Relaxed structures: Ga2Al2PN3

The N and P atoms of Ga2Al2PN3 were arranged in different patterns on the sites that they share. All patterns used one cell of 16 atoms with 8 of these sites, and the atoms and the lattice relaxed.

Ga2Al2PN3 (Amm2), Amm2 order, relaxed in PBE (VASP):
{"group": "Amm2", "cell": {"a": 3.342, "b": 6.814, "c": 9.395}, "sites": [["Al", "4e", 0.5, 0.2246, 0.2625], ["Ga", "2a", 0, 0, 0.0011], ["Ga", "2a", 0, 0, 0.476], ["N", "2b", 0.5, 0, 0.1334], ["N", "4d", 0, 0.2497, 0.3674], ["P", "2b", 0.5, 0, 0.6298]]}
